Crystal record: YLaAl2O6 (R3)

YLaAl2O6 was built from YLuSc2O6 (R3; itself made from Y2O3 by substitution) by replacing Sc by Al, then replacing Lu by La.

We optimised the atoms and lattice with plane-wave r2SCAN in VASP, keeping the symmetry. We then ran the hybrid HSE06@PBE (GPAW) on the result. For comparison we relaxed it with PBEsol (VASP) and the machine-learned potential MACE-MPA-0.

Computing times, on virtual CPUs of a shared AMD EPYC server
Method | k-points | One run
r2SCAN (VASP) | 6×6×6 | not given
r2SCAN (GPAW) | 6×6×6 | 15 min on 8 CPUs
PBEsol (VASP) | 6×6×6 | not given
LAK (VASP) | 6×6×6 | not given
HSE06@PBE (GPAW) | 3×3×3 | 2.2 min on 2 CPUs
MACE-MPA-0 | n/a | under 1 s on 1 CPU
One run is the wall time to compute the 10-atom cell from scratch, at fixed geometry with those k-points, plus any analysis of its bands, orbitals and charges, which differs between methods.

data_YLaAl2O6
_symmetry_space_group_name_H-M 'R3'
_symmetry_Int_Tables_number 146
_cell_length_a 5.449
_cell_length_b 5.449
_cell_length_c 13.719
_cell_angle_alpha 90
_cell_angle_beta 90
_cell_angle_gamma 120
loop_
_atom_site_label
_atom_site_fract_x
_atom_site_fract_y
_atom_site_fract_z
O1 0.286 0.2254 0.2563
O2 0.0518 0.3535 0.0978
Al1 0 0 0.1551
Al2 0 0 0.3539
Y1 0 0 0.8374
La1 0 0 0.5913

La has 3 O at 2.29 Å; Y has 6 O at 2.19 to 2.28 Å; Al has 6 O at 1.94 to 1.99 Å.

Property | r2SCAN | HSE06@PBE | PBEsol | MACE-MPA-0
Band gap (eV) | 4.62 | 5.82 | 3.97 | n/a
Formation energy (eV/atom) | −3.401 | n/a | −3.191 | −3.219
Volume per atom (Å³) | 11.76 | n/a | 11.69 | 12.04
Bulk modulus (GPa) | n/a | n/a | n/a | 153
Harmonic-mean electron mass (m_e) | 0.768 | n/a | 0.644 | n/a
Harmonic-mean hole mass (m_e) | 1.95 | n/a | 1.92 | n/a

In r2SCAN the gap is indirect; the valence edge is mainly O p.

At 0 K, MACE-MPA-0 finds no imaginary vibration in a supercell of 80 atoms.